Crystal record: LiHg5O3F5 (R3m)

LiHg5O3F5 was derived from LiCd5O3F5 (R3m; itself made from LiMn5O3F5 by substitution) by replacing Cd by Hg.

The geometry is from PBEsol (Quantum ESPRESSO, 45 Ry cutoff) under symmetry constraints. Values from the machine-learned potential SevenNet-0 follow a separate relaxation.

Computing times, on virtual CPUs of a shared server
Method | k-points | One run
PBEsol (Quantum ESPRESSO) | 6×6×6 | 1.7 min on 8 CPUs
SevenNet-0 | n/a | under 1 s on 1 CPU
One run is the wall time to compute the 14-atom cell from scratch, at fixed geometry with those k-points, plus any analysis of its bands, orbitals and charges, which differs between methods.

A machine-learned potential finds that this structure, once disturbed, distorts and gains at least 16 meV per atom. The density of states is a broadened average over interpolated bands, and can be 20% or more from the value at the Fermi level itself. The orbitals' densities at the program's own Fermi level add up to more than the PBEsol density of states. Two such values in three are over 10% too low, and some by half.

The crystal is trigonal (R3m). Its primitive cell in extended XYZ format, in Å:
14
Lattice="0 3.9435 -5.5211 3.4152 -1.9717 -5.5211 -3.4152 -1.9717 -5.5211" pbc="T T T"
Li 0 0 -12.47
O 1.573 -0.908 -4.74
O 0 1.817 -4.74
O -1.573 -0.908 -4.74
F 0 0 -10.586
F 1.676 0.968 -7.669
F -1.676 0.968 -7.669
F 0 -1.936 -7.669
F 0 0 -2.015
Hg 0 0 -16.176
Hg 1.716 -0.991 -9.056
Hg 0 1.982 -9.056
Hg 0 0 -6.16
Hg -1.716 -0.991 -9.056

Method | Formation energy (eV/atom) | Volume per atom (Å³) | Bulk modulus (GPa) | Density of states within 0.4 eV of E_F (states/eV per atom)
PBEsol | −1.060 | 15.93 | n/a | 0.10
SevenNet-0 | −1.098 | 16.16 | 50 | n/a

It has no band gap in PBEsol. Local-orbital vdW-DF2 in the program SIESTA disagrees on the formation energy, giving −1.399 eV/atom.

At 0 K, SevenNet-0 finds no imaginary vibration at the zone centre.